Crystal record: Zn4Ge4TeSe3 (P3m1)

This crystal was derived from HgGeTe (P3m1) by replacing Hg by Zn, then replacing 75% of the Te by Se in an ordered pattern.

Method
The geometry is from PBEsol (our DFT code, 420 eV cutoff) under symmetry constraints. Single-point runs followed with the hybrid HSE06 (VASP). Values from the machine-learned potential MACE-MPA-0 follow a separate relaxation.

Computing times, on virtual CPUs of a shared AMD EPYC server
Method | k-points | One run
PBEsol (our DFT code) | 6×4×4 | 42 s on 1 CPU
r2SCAN (GPAW) | 6×4×4 | not given
HSE06 (our DFT code) | 6×4×4 | 1.7 min on 6 CPUs
HSE06 (VASP) | 6×4×4 | not given
MACE-MPA-0 | n/a | under 1 s on 1 CPU
One run is the wall time to compute the 12-atom cell from scratch, at fixed geometry with those k-points, plus any analysis of its bands, orbitals and charges, which differs between methods. HSE06 (VASP) takes its exact exchange from every second k-point along each axis.

A machine-learned potential finds that this structure, once disturbed, distorts and gains at least 38 meV per atom. HSE06 tends to make a metal's bands too wide and its moments too large, so a GGA is often nearer to measurement. The density of states is a broadened average over interpolated bands, and can be 20% or more from the value at the Fermi level itself. A review of the runs doubts the volume per atom, band gap and formation energy from HSE06 (our DFT code), as this method may have relaxed the cell to another structure than the given one.

Properties
Property | Method and value
Formation energy (eV/atom) | PBEsol gives −0.025, MACE-MPA-0 gives −0.020
Volume per atom (Å³) | PBEsol gives 19.76, MACE-MPA-0 gives 21.50
Density of states within 0.4 eV of E_F (states/eV per atom) | PBEsol gives 0.35, HSE06 gives 0.28

It has no band gap in PBEsol. It has none in HSE06 either. The hybrid HSE06 in our DFT code disagrees on the volume per atom, giving 24.19 Å³. The hybrid HSE12s+SOC in our DFT code has no result, as its relaxation didn't settle in 14 steps.

Stability
At 0 K, PBEsol finds a vibration that is very soft or unstable, though the hybrid HSE06 in our DFT code finds no imaginary vibration at the zone centre.

Structure
The crystal is trigonal (P3m1). Its primitive cell in POSCAR format:
Zn4Ge4TeSe3
1.0
0 0 4.871
7.4978 0 0
-3.7489 6.4932 0
Ge Se Te Zn
4 3 1 4
Direct
0.3024 0.1667 0.3333
0.2801 0.1742 0.8371
0.2801 0.6629 0.3258
0.2801 0.6629 0.8371
0.6459 0.3344 0.1656
0.6459 0.3344 0.6688
0.6459 0.8312 0.1656
0.6492 0.8333 0.6667
0.9691 0.0089 0.0178
0.9691 0.0089 0.4911
0.9481 0.5 0
0.9691 0.4822 0.4911